Relaxed structures from a DFT study of C on W's site in WSe2 (P63/mmc)

They can include metastable forms and reference structures, such as a clean host or a free molecule. Learned potentials proposed many of the starting structures, and made any amorphous part.

A periodic cell (CSe36W17, charge -2), relaxed in r2SCAN+rVV10:
54
Lattice="9.9001 0 0 4.95 8.5737 0 0 0 13.1509" pbc="T T T"
Se 5.054 0.89 1.529
Se 9.807 3.977 1.514
Se 3.367 3.747 1.61
Se 4.964 6.619 1.609
Se 11.585 6.613 1.641
Se 8.238 6.777 1.605
Se 6.686 3.727 1.673
Se 8.357 0.925 1.762
Se 1.565 1.077 1.767
W 6.618 1.746 3.297
W 3.506 1.753 3.273
C 1.461 2.372 3.259
W 5.004 4.718 3.279
W 11.488 4.653 3.258
W 8.316 4.866 3.262
W 13.243 7.521 3.312
W 6.561 7.608 3.278
W 9.924 7.641 3.281
Se 1.527 1.084 4.756
Se 3.353 3.745 4.931
Se 6.691 3.742 4.885
Se 9.794 3.905 4.941
Se 11.56 6.574 4.928
Se 8.239 6.758 4.944
Se 8.257 0.843 4.989
Se 5.028 0.885 5.04
Se 4.98 6.601 4.965
Se 3.278 1.899 8.187
Se 6.585 1.897 8.184
Se 9.874 1.904 8.188
Se 4.93 4.757 8.191
Se 8.228 4.763 8.186
Se 11.525 4.753 8.186
Se 6.575 7.621 8.193
Se 9.88 7.611 8.194
Se 13.179 7.617 8.182
W 8.232 0.948 9.853
W 1.631 0.957 9.856
W 4.937 0.953 9.854
W 3.281 3.807 9.854
W 6.586 3.805 9.855
W 9.879 3.815 9.857
W 4.928 6.669 9.857
W 8.229 6.667 9.857
W 11.54 6.662 9.855
Se 3.28 1.899 11.521
Se 6.585 1.895 11.527
Se 9.873 1.903 11.523
Se 4.93 4.755 11.519
Se 8.225 4.76 11.522
Se 11.53 4.755 11.524
Se 6.574 7.622 11.521
Se 9.883 7.612 11.517
Se 13.178 7.619 11.527

A periodic cell (CSe36W17, charge -2), relaxed in r2SCAN+rVV10:
54
Lattice="9.9001 0 0 4.95 8.5737 0 0 0 13.1509" pbc="T T T"
Se 9.941 3.992 1.424
Se 5.002 0.968 1.547
Se 1.691 0.942 1.64
Se 3.275 3.778 1.609
Se 6.567 3.821 1.586
Se 4.972 6.699 1.611
Se 8.264 6.704 1.609
Se 11.606 6.815 1.56
Se 8.578 1.165 1.937
W 8.292 4.747 3.187
W 11.515 4.873 3.176
W 3.366 1.837 3.252
W 6.526 1.896 3.306
W 4.91 4.784 3.25
W 6.619 7.581 3.289
W 13.226 7.63 3.308
W 9.933 7.676 3.255
C 8.721 2.404 3.465
Se 10.004 3.616 4.623
Se 1.716 0.896 4.938
Se 8.297 1.038 4.918
Se 3.24 3.797 4.86
Se 6.572 3.878 4.922
Se 8.309 6.607 4.895
Se 4.974 6.664 4.946
Se 11.554 6.71 4.943
Se 4.944 0.954 4.992
Se 3.315 1.894 8.159
Se 6.618 1.898 8.162
Se 9.927 1.901 8.163
Se 4.965 4.753 8.162
Se 8.273 4.75 8.163
Se 11.563 4.75 8.158
Se 6.62 7.613 8.155
Se 9.914 7.611 8.164
Se 13.222 7.614 8.161
W 1.676 0.943 9.829
W 4.971 0.949 9.827
W 8.278 0.953 9.824
W 3.321 3.802 9.827
W 6.621 3.805 9.827
W 9.924 3.807 9.837
W 4.978 6.662 9.827
W 8.267 6.662 9.829
W 11.573 6.663 9.824
Se 3.318 1.893 11.501
Se 6.623 1.894 11.494
Se 9.922 1.894 11.498
Se 4.968 4.752 11.495
Se 8.264 4.754 11.497
Se 11.573 4.758 11.494
Se 6.619 7.613 11.5
Se 9.919 7.611 11.491
Se 13.222 7.617 11.488

A periodic cell (CSe36W17, charge +2), relaxed in r2SCAN+rVV10:
54
Lattice="9.9001 0 0 4.95 8.5737 0 0 0 13.1509" pbc="T T T"
Se 8.199 0.854 1.503
Se 4.86 0.942 1.633
Se 6.661 3.798 1.577
Se 9.931 3.956 1.573
Se 5.019 6.61 1.602
Se 11.585 6.668 1.615
Se 8.231 6.758 1.623
Se 3.281 3.781 1.679
Se 1.246 1.224 2.073
W 6.639 1.834 3.16
W 8.338 4.795 3.216
W 4.987 4.707 3.284
W 11.571 4.839 3.346
W 9.92 7.623 3.293
W 13.302 7.56 3.254
W 3.326 1.925 3.395
W 6.593 7.545 3.379
C 10.205 0.669 3.69
Se 8.546 1.085 4.692
Se 6.726 3.747 4.855
Se 9.991 3.846 4.904
Se 5.065 0.938 4.952
Se 3.35 3.818 5.005
Se 4.977 6.55 5.024
Se 8.308 6.612 4.982
Se 11.633 6.768 4.968
Se 1.722 0.878 5.09
Se 3.302 1.919 8.223
Se 6.605 1.917 8.226
Se 9.896 1.924 8.226
Se 4.951 4.772 8.228
Se 8.256 4.774 8.227
Se 11.543 4.781 8.22
Se 6.6 7.63 8.225
Se 9.903 7.635 8.227
Se 13.201 7.638 8.224
W 1.653 0.972 9.877
W 4.957 0.97 9.884
W 8.257 0.972 9.889
W 3.3 3.831 9.88
W 6.609 3.827 9.885
W 9.909 3.83 9.888
W 4.956 6.685 9.883
W 8.255 6.687 9.884
W 11.559 6.687 9.884
Se 3.294 1.918 11.541
Se 6.601 1.916 11.546
Se 9.907 1.919 11.546
Se 4.949 4.772 11.54
Se 8.252 4.779 11.543
Se 11.552 4.779 11.545
Se 6.599 7.64 11.541
Se 9.902 7.634 11.543
Se 13.204 7.634 11.542

A periodic cell (CSe36W17, charge -2), relaxed in r2SCAN+rVV10:
54
Lattice="9.9001 0 0 4.95 8.5737 0 0 0 13.1509" pbc="T T T"
Se 8.185 0.865 1.469
Se 4.921 0.926 1.587
Se 6.654 3.814 1.623
Se 8.261 6.712 1.64
Se 11.559 6.655 1.617
Se 3.296 3.788 1.672
Se 9.924 3.861 1.659
Se 5.04 6.633 1.651
Se 1.376 1.17 2.025
W 6.589 1.856 3.207
W 13.225 7.589 3.221
W 4.979 4.705 3.3
W 8.273 4.79 3.284
W 11.582 4.813 3.321
W 9.927 7.621 3.3
W 3.389 1.879 3.362
W 6.683 7.579 3.382
C 10.208 0.686 3.6
Se 8.525 1.127 4.601
Se 6.672 3.761 4.916
Se 5.058 0.925 4.996
Se 1.712 0.952 5.016
Se 3.318 3.82 4.976
Se 9.945 3.849 4.961
Se 4.961 6.602 4.971
Se 8.332 6.635 4.995
Se 11.621 6.727 4.962
Se 3.304 1.918 8.221
Se 6.605 1.916 8.226
Se 9.894 1.925 8.225
Se 4.952 4.776 8.217
Se 8.254 4.773 8.215
Se 11.545 4.778 8.213
Se 6.597 7.632 8.221
Se 9.906 7.634 8.224
Se 13.201 7.64 8.222
W 1.654 0.974 9.879
W 4.959 0.972 9.889
W 8.258 0.971 9.896
W 3.303 3.832 9.883
W 6.608 3.83 9.886
W 9.907 3.835 9.888
W 4.953 6.685 9.883
W 8.257 6.682 9.881
W 11.562 6.682 9.887
Se 3.296 1.918 11.547
Se 6.599 7.636 11.542
Se 9.901 7.628 11.547
Se 6.602 1.917 11.56
Se 9.904 1.922 11.553
Se 4.948 4.775 11.55
Se 8.253 4.777 11.555
Se 11.549 4.775 11.556
Se 13.203 7.632 11.556

A periodic cell (CSe36W17, charge -1, atomic moments summing to 0.8 μB), relaxed in r2SCAN+rVV10:
54
Lattice="9.9001 0 0 4.95 8.5737 0 0 0 13.1509" pbc="T T T"
Se 8.18 0.853 1.476
Se 4.893 0.936 1.625
Se 6.671 3.814 1.611
Se 9.936 3.889 1.631
Se 5.032 6.633 1.642
Se 8.245 6.734 1.633
Se 11.563 6.654 1.613
Se 3.305 3.794 1.658
Se 1.31 1.187 2.055
W 6.623 1.864 3.193
W 13.227 7.577 3.228
W 4.992 4.705 3.296
W 8.313 4.802 3.273
W 11.599 4.805 3.312
W 9.93 7.605 3.296
W 3.342 1.923 3.37
W 6.662 7.574 3.389
C 10.197 0.672 3.649
Se 8.53 1.071 4.654
Se 6.701 3.758 4.903
Se 9.946 3.847 4.929
Se 5.057 0.934 4.96
Se 3.336 3.827 4.987
Se 4.963 6.583 4.984
Se 8.325 6.643 4.996
Se 11.619 6.719 4.968
Se 1.714 0.929 5.052
Se 3.301 1.919 8.218
Se 6.607 1.917 8.223
Se 9.895 1.924 8.223
Se 4.954 4.775 8.219
Se 8.253 4.775 8.216
Se 11.548 4.777 8.213
Se 6.6 7.632 8.22
Se 9.903 7.635 8.221
Se 13.204 7.641 8.218
W 1.652 0.973 9.878
W 4.956 0.971 9.884
W 8.257 0.971 9.892
W 3.303 3.829 9.88
W 6.608 3.829 9.884
W 9.906 3.833 9.885
W 4.955 6.685 9.882
W 8.255 6.684 9.882
W 11.56 6.684 9.88
Se 3.296 1.918 11.546
Se 4.95 4.775 11.546
Se 11.552 4.777 11.548
Se 6.6 7.64 11.545
Se 9.904 7.631 11.544
Se 13.203 7.63 11.548
Se 6.6 1.918 11.551
Se 9.904 1.922 11.552
Se 8.255 4.779 11.551

A periodic cell (CSe76W37), relaxed in r2SCAN+rVV10:
114
Lattice="-11.5501 -8.5737 0 -13.2001 5.7158 0 -6.6001 0 -13.1509" pbc="T T T"
Se -8.333 0.806 -11.688
Se -21.387 -4.752 -11.59
Se -9.893 -1.979 -11.572
Se -19.774 -1.86 -11.557
Se -11.558 0.917 -11.584
Se -24.738 -4.765 -11.527
Se -14.842 -4.78 -11.509
Se -18.097 -4.695 -11.523
Se -26.455 -1.914 -11.477
Se -23.093 -1.916 -11.544
Se -16.451 -1.88 -11.538
Se -13.176 -1.933 -11.536
Se -24.739 0.912 -11.519
Se -21.428 0.941 -11.538
Se -18.105 0.952 -11.536
Se -14.818 0.959 -11.539
Se -19.732 3.769 -11.535
Se -16.506 3.829 -11.513
Se -16.874 -7.412 -11.092
W -9.846 1.877 -10.02
W -23.046 -3.827 -9.896
W -19.719 -3.764 -9.904
W -16.447 -3.771 -9.856
W -13.18 -3.83 -9.856
W -24.733 -0.988 -9.853
W -21.438 -0.957 -9.881
W -11.5 -0.982 -9.901
W -8.235 -1.045 -9.938
W -18.115 -0.942 -9.874
W -14.805 -0.936 -9.871
W -23.081 1.881 -9.867
W -19.765 1.866 -9.864
W -16.46 1.899 -9.858
W -13.156 1.891 -9.879
W -14.831 -6.612 -9.771
W -26.399 -3.838 -9.84
W -18.114 4.684 -9.762
C -6.313 0.672 -9.478
Se -7.994 1.015 -8.492
Se -21.356 -4.817 -8.292
Se -18.111 -4.719 -8.251
Se -11.435 0.94 -8.265
Se -11.522 -4.789 -8.197
Se -14.819 -4.716 -8.152
Se -26.367 -1.934 -8.164
Se -23.062 -1.942 -8.21
Se -19.779 -1.889 -8.215
Se -16.454 -1.865 -8.198
Se -13.147 -1.901 -8.216
Se -9.864 -1.915 -8.214
Se -21.432 0.923 -8.205
Se -18.11 0.935 -8.196
Se -14.79 0.949 -8.2
Se -19.82 3.714 -8.158
Se -13.137 3.793 -8.217
Se -16.444 -7.659 -8.094
Se -16.443 3.749 -8.142
Se -18.155 -6.658 -4.959
Se -14.855 -6.666 -4.961
Se -11.556 -6.663 -4.962
Se -23.1 -3.808 -4.965
Se -19.802 -3.804 -4.966
Se -16.505 -3.802 -4.964
Se -13.201 -3.806 -4.963
Se -9.903 -3.806 -4.963
Se -4.955 -0.953 -4.959
Se -21.454 -0.949 -4.962
Se -18.154 -0.95 -4.961
Se -14.851 -0.949 -4.963
Se -11.55 -0.948 -4.964
Se -8.25 -0.945 -4.963
Se -19.805 1.904 -4.959
Se -16.504 1.905 -4.959
Se -13.199 1.909 -4.964
Se -9.897 1.91 -4.962
Se -14.852 4.766 -4.961
W -13.203 -7.619 -3.296
W -21.451 -4.757 -3.298
W -18.154 -4.754 -3.297
W -14.854 -4.757 -3.3
W -11.552 -4.758 -3.297
W -8.257 -4.761 -3.295
W -23.106 -1.901 -3.303
W -19.806 -1.903 -3.297
W -16.503 -1.9 -3.298
W -13.201 -1.901 -3.299
W -9.901 -1.901 -3.299
W -6.605 -1.904 -3.297
W -18.155 0.953 -3.295
W -14.85 0.955 -3.299
W -11.55 0.956 -3.3
W -8.251 0.959 -3.294
W -4.956 0.956 -3.298
W -16.502 3.811 -3.298
W -13.199 3.814 -3.301
Se -14.854 -6.664 -1.635
Se -11.553 -6.664 -1.632
Se -23.103 -3.8 -1.634
Se -19.805 -3.804 -1.63
Se -16.501 -3.804 -1.633
Se -13.202 -3.806 -1.633
Se -9.905 -3.804 -1.629
Se -6.606 -3.809 -1.631
Se -21.46 -0.952 -1.631
Se -18.155 -0.952 -1.632
Se -4.953 -0.95 -1.634
Se -14.851 -0.949 -1.634
Se -11.551 -0.949 -1.635
Se -8.252 -0.949 -1.633
Se -16.502 1.906 -1.634
Se -13.2 1.909 -1.635
Se -9.903 1.911 -1.633
Se -6.602 1.914 -1.632
Se -14.85 4.762 -1.636

A periodic cell (CSe76W37, charge -2), relaxed in r2SCAN+rVV10:
114
Lattice="-11.5501 -8.5737 0 -13.2001 5.7158 0 -6.6001 0 -13.1509" pbc="T T T"
Se -16.333 -7.603 -11.58
Se -9.999 -1.964 -11.592
Se -24.742 -4.79 -11.527
Se -21.438 -4.766 -11.537
Se -14.94 -4.778 -11.476
Se -18.175 -4.703 -11.491
Se -26.326 -1.944 -11.53
Se -23.079 -1.922 -11.527
Se -19.812 -1.865 -11.527
Se -13.247 -1.917 -11.523
Se -16.522 -1.835 -11.546
Se -24.798 0.926 -11.527
Se -11.531 0.925 -11.524
Se -21.487 0.963 -11.529
Se -18.174 0.993 -11.529
Se -14.858 0.974 -11.53
Se -19.86 3.804 -11.531
Se -16.54 3.833 -11.51
Se -8.082 0.982 -11.36
W -14.797 -6.767 -9.862
W -26.384 -3.833 -9.862
W -23.087 -3.834 -9.863
W -19.846 -3.766 -9.864
W -13.242 -3.824 -9.862
W -16.601 -3.703 -9.863
W -8.465 -1.061 -9.863
W -24.718 -0.973 -9.862
W -11.573 -0.998 -9.863
W -21.458 -0.927 -9.863
W -18.16 -0.905 -9.863
W -14.875 -0.922 -9.863
C -6.929 0.403 -9.867
W -23.158 1.893 -9.862
W -19.84 1.909 -9.863
W -16.512 1.919 -9.864
W -13.192 1.884 -9.864
W -9.902 1.925 -9.865
W -18.194 4.865 -9.862
Se -8.075 0.989 -8.376
Se -21.438 -4.766 -8.191
Se -14.94 -4.778 -8.249
Se -11.598 -4.789 -8.197
Se -18.174 -4.706 -8.238
Se -26.326 -1.943 -8.193
Se -23.079 -1.923 -8.199
Se -19.812 -1.867 -8.199
Se -13.248 -1.916 -8.202
Se -16.522 -1.834 -8.181
Se -11.53 0.926 -8.204
Se -21.486 0.962 -8.197
Se -18.174 0.993 -8.198
Se -14.857 0.976 -8.198
Se -19.861 3.804 -8.195
Se -16.54 3.831 -8.215
Se -13.191 3.783 -8.199
Se -16.33 -7.608 -8.137
Se -9.998 -1.964 -8.133
Se -18.146 -6.665 -4.957
Se -14.846 -6.667 -4.955
Se -23.099 -3.808 -4.953
Se -19.798 -3.811 -4.958
Se -16.499 -3.811 -4.958
Se -13.201 -3.814 -4.952
Se -21.451 -0.953 -4.952
Se -18.15 -0.953 -4.956
Se -14.847 -0.953 -4.954
Se -11.551 -0.954 -4.951
Se -8.25 -0.95 -4.956
Se -4.953 -0.951 -4.959
Se -19.803 1.904 -4.955
Se -16.5 1.907 -4.954
Se -13.198 1.908 -4.954
Se -9.895 1.905 -4.955
Se -14.85 4.765 -4.954
Se -11.545 -6.666 -4.949
Se -9.903 -3.811 -4.95
W -13.197 -7.62 -3.288
W -21.449 -4.762 -3.288
W -18.148 -4.761 -3.291
W -14.849 -4.763 -3.285
W -11.551 -4.762 -3.282
W -8.252 -4.763 -3.286
W -23.097 -1.905 -3.283
W -19.8 -1.907 -3.289
W -16.499 -1.906 -3.29
W -13.2 -1.908 -3.286
W -9.9 -1.905 -3.287
W -6.6 -1.905 -3.291
W -18.152 0.952 -3.29
W -14.848 0.953 -3.29
W -11.548 0.953 -3.289
W -8.246 0.954 -3.288
W -4.946 0.953 -3.291
W -16.502 3.813 -3.29
W -13.199 3.812 -3.288
Se -14.846 -6.672 -1.621
Se -11.547 -6.668 -1.617
Se -23.099 -3.81 -1.619
Se -19.8 -3.811 -1.623
Se -16.5 -3.809 -1.623
Se -13.2 -3.812 -1.615
Se -9.902 -3.809 -1.615
Se -6.602 -3.811 -1.623
Se -21.446 -0.952 -1.618
Se -18.149 -0.954 -1.626
Se -14.85 -0.952 -1.623
Se -11.551 -0.952 -1.622
Se -8.249 -0.952 -1.625
Se -4.953 -0.951 -1.626
Se -16.501 1.905 -1.627
Se -13.199 1.907 -1.624
Se -9.898 1.905 -1.624
Se -6.595 1.907 -1.624
Se -14.851 4.764 -1.622

A periodic cell (CSe76W37, charge -3, atomic moments summing to 0.8 μB), relaxed in r2SCAN+rVV10:
114
Lattice="-11.5501 -8.5737 0 -13.2001 5.7158 0 -6.6001 0 -13.1509" pbc="T T T"
Se -16.34 -7.605 -11.606
Se -10.02 -1.988 -11.595
Se -16.537 -1.864 -11.55
Se -24.753 -4.806 -11.526
Se -21.442 -4.786 -11.533
Se -14.929 -4.789 -11.483
Se -18.172 -4.745 -11.497
Se -26.348 -1.962 -11.54
Se -23.091 -1.941 -11.526
Se -19.815 -1.896 -11.525
Se -13.263 -1.927 -11.522
Se -24.807 0.906 -11.53
Se -21.494 0.942 -11.53
Se -11.548 0.908 -11.528
Se -18.184 0.977 -11.524
Se -14.873 0.959 -11.528
Se -19.874 3.793 -11.529
Se -16.558 3.829 -11.502
Se -8.09 0.967 -11.354
W -14.783 -6.753 -9.863
W -23.097 -3.854 -9.864
W -26.394 -3.842 -9.862
W -19.845 -3.793 -9.863
W -13.245 -3.833 -9.864
W -16.577 -3.722 -9.863
W -8.496 -1.085 -9.864
W -24.739 -0.997 -9.864
W -11.589 -1.012 -9.863
W -21.465 -0.949 -9.864
W -18.166 -0.929 -9.863
W -14.9 -0.94 -9.862
C -6.964 0.356 -9.863
W -23.169 1.869 -9.865
W -19.855 1.893 -9.863
W -16.522 1.907 -9.862
W -13.205 1.865 -9.862
W -9.925 1.898 -9.863
W -18.211 4.883 -9.862
Se -8.09 0.968 -8.374
Se -21.443 -4.785 -8.193
Se -14.929 -4.787 -8.245
Se -11.607 -4.81 -8.199
Se -18.171 -4.746 -8.232
Se -26.346 -1.96 -8.185
Se -23.091 -1.941 -8.204
Se -19.816 -1.896 -8.202
Se -16.537 -1.864 -8.174
Se -13.262 -1.928 -8.203
Se -21.496 0.941 -8.199
Se -11.547 0.908 -8.197
Se -18.185 0.977 -8.201
Se -14.873 0.958 -8.197
Se -19.875 3.792 -8.197
Se -16.558 3.829 -8.221
Se -13.202 3.768 -8.199
Se -16.34 -7.605 -8.118
Se -10.02 -1.989 -8.132
Se -18.146 -6.665 -4.958
Se -14.847 -6.666 -4.955
Se -23.099 -3.808 -4.954
Se -19.798 -3.81 -4.961
Se -16.499 -3.813 -4.959
Se -13.201 -3.814 -4.953
Se -21.451 -0.953 -4.952
Se -18.151 -0.954 -4.956
Se -14.847 -0.954 -4.954
Se -8.25 -0.951 -4.956
Se -4.953 -0.949 -4.961
Se -19.802 1.904 -4.956
Se -16.501 1.907 -4.956
Se -13.198 1.908 -4.955
Se -9.895 1.905 -4.955
Se -14.85 4.766 -4.955
Se -11.545 -6.666 -4.95
Se -9.903 -3.812 -4.949
Se -11.551 -0.954 -4.95
W -13.197 -7.62 -3.288
W -21.45 -4.76 -3.288
W -18.149 -4.761 -3.291
W -14.848 -4.762 -3.283
W -11.551 -4.761 -3.281
W -8.251 -4.763 -3.288
W -23.097 -1.905 -3.282
W -19.801 -1.907 -3.289
W -16.499 -1.908 -3.291
W -13.2 -1.909 -3.285
W -9.899 -1.906 -3.286
W -6.6 -1.905 -3.29
W -18.151 0.953 -3.291
W -14.848 0.954 -3.29
W -11.549 0.954 -3.289
W -8.245 0.954 -3.288
W -4.947 0.953 -3.291
W -16.503 3.813 -3.291
W -13.199 3.812 -3.288
Se -14.846 -6.672 -1.62
Se -11.548 -6.668 -1.616
Se -23.1 -3.809 -1.617
Se -19.8 -3.811 -1.621
Se -16.5 -3.809 -1.622
Se -13.198 -3.812 -1.611
Se -9.901 -3.81 -1.613
Se -6.601 -3.811 -1.622
Se -21.446 -0.951 -1.617
Se -18.149 -0.954 -1.626
Se -14.851 -0.952 -1.623
Se -11.551 -0.951 -1.62
Se -8.248 -0.951 -1.624
Se -4.952 -0.951 -1.625
Se -16.501 1.905 -1.628
Se -13.199 1.907 -1.623
Se -9.898 1.906 -1.623
Se -6.595 1.908 -1.623
Se -14.851 4.764 -1.622

A periodic cell (CSe76W37, charge -1, atomic moments summing to 0.8 μB), relaxed in r2SCAN+rVV10:
114
Lattice="-11.5501 -8.5737 0 -13.2001 5.7158 0 -6.6001 0 -13.1509" pbc="T T T"
Se -8.332 0.819 -11.689
Se -21.384 -4.755 -11.565
Se -9.899 -1.975 -11.556
Se -11.564 0.914 -11.576
Se -24.734 -4.774 -11.522
Se -14.85 -4.788 -11.498
Se -18.115 -4.704 -11.514
Se -26.438 -1.926 -11.487
Se -23.09 -1.922 -11.532
Se -19.774 -1.869 -11.546
Se -16.464 -1.892 -11.526
Se -13.185 -1.938 -11.527
Se -24.744 0.911 -11.512
Se -21.436 0.94 -11.53
Se -18.115 0.948 -11.526
Se -14.826 0.951 -11.53
Se -19.733 3.773 -11.528
Se -16.498 3.824 -11.513
Se -16.838 -7.419 -11.11
W -9.868 1.864 -9.989
W -23.053 -3.837 -9.885
W -19.744 -3.767 -9.889
W -21.435 -0.957 -9.872
W -11.515 -0.984 -9.891
W -8.24 -1.021 -9.941
W -18.122 -0.946 -9.864
W -14.817 -0.945 -9.863
W -23.087 1.877 -9.859
W -19.775 1.867 -9.859
W -16.469 1.899 -9.855
W -13.165 1.882 -9.874
W -14.811 -6.648 -9.775
W -26.39 -3.843 -9.838
W -16.455 -3.773 -9.846
W -13.186 -3.834 -9.848
W -24.736 -0.992 -9.848
W -18.098 4.689 -9.767
C -17.86 -7.906 -9.513
Se -7.987 1.059 -8.519
Se -21.367 -4.814 -8.268
Se -11.529 -4.792 -8.192
Se -18.116 -4.71 -8.222
Se -14.835 -4.731 -8.159
Se -26.356 -1.945 -8.155
Se -23.064 -1.943 -8.208
Se -19.78 -1.893 -8.205
Se -16.464 -1.875 -8.19
Se -13.158 -1.911 -8.206
Se -9.86 -1.908 -8.217
Se -21.436 0.924 -8.198
Se -18.119 0.937 -8.193
Se -14.804 0.942 -8.197
Se -11.461 0.932 -8.246
Se -19.82 3.731 -8.166
Se -13.141 3.783 -8.209
Se -16.449 -7.652 -8.11
Se -16.441 3.75 -8.14
Se -23.101 -3.805 -4.954
Se -19.803 -3.804 -4.955
Se -16.505 -3.803 -4.954
Se -13.203 -3.806 -4.95
Se -18.154 -0.948 -4.95
Se -14.85 -0.948 -4.951
Se -11.551 -0.948 -4.95
Se -8.251 -0.943 -4.951
Se -13.2 1.91 -4.952
Se -9.897 1.909 -4.952
Se -18.155 -6.658 -4.949
Se -14.855 -6.664 -4.949
Se -11.555 -6.661 -4.95
Se -9.903 -3.804 -4.95
Se -4.954 -0.951 -4.947
Se -21.454 -0.947 -4.949
Se -19.805 1.906 -4.947
Se -16.503 1.907 -4.948
Se -14.851 4.768 -4.948
W -13.203 -7.617 -3.283
W -21.452 -4.756 -3.287
W -18.153 -4.753 -3.286
W -14.855 -4.755 -3.288
W -11.553 -4.756 -3.284
W -8.255 -4.759 -3.283
W -23.105 -1.899 -3.29
W -19.805 -1.901 -3.285
W -16.502 -1.9 -3.287
W -13.202 -1.901 -3.286
W -9.901 -1.9 -3.286
W -6.604 -1.902 -3.286
W -18.154 0.956 -3.284
W -14.85 0.957 -3.287
W -11.55 0.958 -3.288
W -8.251 0.959 -3.283
W -4.955 0.958 -3.286
W -16.501 3.813 -3.286
W -13.199 3.816 -3.288
Se -14.855 -6.662 -1.623
Se -11.553 -6.662 -1.621
Se -23.103 -3.799 -1.622
Se -19.805 -3.804 -1.621
Se -16.501 -3.804 -1.621
Se -13.203 -3.806 -1.619
Se -9.904 -3.804 -1.617
Se -6.604 -3.807 -1.62
Se -18.154 -0.95 -1.622
Se -21.459 -0.949 -1.619
Se -14.852 -0.948 -1.622
Se -11.552 -0.948 -1.622
Se -8.252 -0.947 -1.621
Se -4.953 -0.949 -1.622
Se -16.502 1.907 -1.623
Se -13.201 1.911 -1.624
Se -9.903 1.912 -1.622
Se -6.602 1.915 -1.622
Se -14.85 4.764 -1.622

A periodic cell (CSe76W37, charge +1, atomic moments summing to 0.8 μB), relaxed in r2SCAN+rVV10:
114
Lattice="-11.5501 -8.5737 0 -13.2001 5.7158 0 -6.6001 0 -13.1509" pbc="T T T"
Se -16.407 -7.756 -11.68
Se -14.899 -4.768 -11.601
Se -18.171 -4.661 -11.557
Se -26.358 -1.956 -11.605
Se -16.493 -1.842 -11.572
Se -24.769 0.936 -11.563
Se -16.496 3.749 -11.577
Se -19.848 3.766 -11.555
Se -24.737 -4.797 -11.536
Se -21.43 -4.782 -11.492
Se -23.112 -1.93 -11.546
Se -19.827 -1.883 -11.55
Se -13.183 -1.903 -11.541
Se -9.867 -1.886 -11.516
Se -21.483 0.938 -11.549
Se -18.162 0.949 -11.547
Se -11.477 0.941 -11.498
Se -14.827 0.95 -11.542
Se -19.387 -7.379 -11.085
W -14.869 -6.741 -10.035
W -26.423 -3.837 -9.905
W -23.109 -3.82 -9.862
W -13.234 -3.837 -9.914
W -16.567 -3.744 -9.936
W -24.777 -0.973 -9.895
W -21.484 -0.95 -9.877
W -11.528 -0.974 -9.851
W -18.159 -0.946 -9.886
W -14.842 -0.947 -9.882
W -23.128 1.883 -9.879
W -19.827 1.868 -9.873
W -16.498 1.89 -9.881
W -13.183 1.883 -9.857
W -18.173 4.665 -9.938
W -19.825 -3.742 -9.844
W -8.237 -1.039 -9.767
W -9.918 1.928 -9.771
C -6.882 0.683 -9.46
Se -16.74 -7.546 -8.488
Se -14.939 -4.828 -8.328
Se -26.483 -1.925 -8.265
Se -11.603 -4.791 -8.231
Se -21.464 -4.724 -8.163
Se -18.186 -4.693 -8.245
Se -9.93 -1.979 -8.163
Se -23.142 -1.908 -8.212
Se -16.502 -1.892 -8.222
Se -13.218 -1.948 -8.224
Se -19.827 -1.848 -8.197
Se -21.49 0.93 -8.207
Se -18.152 0.935 -8.214
Se -14.853 0.944 -8.207
Se -11.574 0.915 -8.154
Se -16.522 3.809 -8.227
Se -13.228 3.801 -8.213
Se -8.295 0.899 -8.081
Se -19.766 3.701 -8.15
Se -18.141 -6.658 -4.951
Se -14.851 -6.664 -4.958
Se -11.545 -6.661 -4.957
Se -23.096 -3.803 -4.957
Se -19.793 -3.802 -4.958
Se -16.496 -3.804 -4.96
Se -13.199 -3.807 -4.959
Se -9.898 -3.806 -4.952
Se -11.545 -0.95 -4.954
Se -21.448 -0.946 -4.953
Se -18.146 -0.946 -4.956
Se -14.845 -0.946 -4.96
Se -4.946 -0.943 -4.954
Se -16.497 1.913 -4.956
Se -13.195 1.911 -4.957
Se -9.892 1.908 -4.955
Se -14.845 4.771 -4.959
Se -8.242 -0.952 -4.948
Se -19.797 1.908 -4.95
W -13.196 -7.614 -3.298
W -21.444 -4.757 -3.296
W -18.144 -4.754 -3.292
W -14.848 -4.758 -3.294
W -11.55 -4.757 -3.291
W -8.249 -4.758 -3.288
W -23.098 -1.9 -3.291
W -19.797 -1.9 -3.293
W -16.495 -1.9 -3.295
W -13.198 -1.902 -3.294
W -9.897 -1.901 -3.289
W -6.593 -1.901 -3.288
W -18.145 0.958 -3.291
W -14.846 0.959 -3.295
W -11.546 0.957 -3.294
W -8.241 0.958 -3.29
W -4.944 0.959 -3.287
W -16.494 3.819 -3.292
W -13.197 3.816 -3.296
Se -14.84 -6.662 -1.628
Se -11.549 -6.662 -1.628
Se -23.096 -3.808 -1.634
Se -19.797 -3.805 -1.631
Se -16.492 -3.803 -1.629
Se -13.2 -3.805 -1.629
Se -9.902 -3.804 -1.625
Se -6.596 -3.807 -1.627
Se -21.446 -0.949 -1.627
Se -18.144 -0.949 -1.631
Se -14.846 -0.945 -1.631
Se -11.549 -0.948 -1.629
Se -8.244 -0.947 -1.627
Se -4.942 -0.947 -1.625
Se -16.493 1.913 -1.629
Se -13.195 1.912 -1.632
Se -9.895 1.91 -1.633
Se -6.593 1.914 -1.626
Se -14.844 4.774 -1.63
